Tetragonal Y2GaN3 from first principles

Y2GaN3 was built from Sc2InN3 (I4/mmm; itself made from ScN by substitution) by replacing Sc by Y, then replacing In by Ga.

How was it computed?
The geometry is from PBEsol (VASP, 520 eV cutoff) under symmetry constraints. Single-point runs followed with the hybrid PBE0@PBE (GPAW). Values from the machine-learned potential PET-OMat-S and r2SCAN (VASP) follow a separate relaxation.

Computing times, on virtual CPUs of a shared server
Method | k-points | One run
PBEsol (VASP) | 8×8×8 | not given
r2SCAN (VASP) | 8×8×8 | not given
PBE0@PBE (GPAW) | 4×4×4 | 6.5 min on 2 CPUs
PET-OMat-S | n/a | under 1 s on 1 CPU
One run is the wall time to compute the 6-atom cell from scratch, at fixed geometry with those k-points, plus any analysis of its bands, orbitals and charges, which differs between methods.

A machine-learned potential finds that this structure, once disturbed, distorts and gains at least 69 meV per atom.

Where are the atoms?
The crystal is tetragonal (I4/mmm). Its primitive cell in POSCAR format:
Y2GaN3
1.0
-3.3762 0 0
0 3.3762 0
-1.6881 1.6881 -6.8793
N Y Ga
3 2 1
Direct
0.5 0.5 0
0.8419 0.8419 0.3162
0.1581 0.1581 0.6838
0.6593 0.6593 0.6814
0.3407 0.3407 0.3186
0 0 0

Y has 6 N at 2.19 to 2.51 Å; Ga has 6 N at 2.18 to 2.39 Å.

What does the calculation predict?
Property | Method and value
Band gap (eV) | PBEsol gives 0.60, PBE0@PBE gives 2.49, r2SCAN gives 1.16
Formation energy (eV/atom) | PBEsol gives −1.174, PET-OMat-S gives −1.078
Volume per atom (Å³) | PBEsol gives 13.07, PET-OMat-S gives 13.54, r2SCAN gives 13.33
Bulk modulus (GPa) | PBEsol gives 164, PET-OMat-S gives 143
Harmonic-mean electron mass (m_e) | PBEsol gives 0.238, r2SCAN gives 0.307
Harmonic-mean hole mass (m_e) | PBEsol gives 0.36, r2SCAN gives 0.40

In PBEsol the gap is indirect; the valence edge is mainly N p; the conduction edge is mainly Y d.

What is known of its stability?
At 0 K, PBEsol finds it unstable, with imaginary vibration at the zone centre (down to 250i cm⁻¹).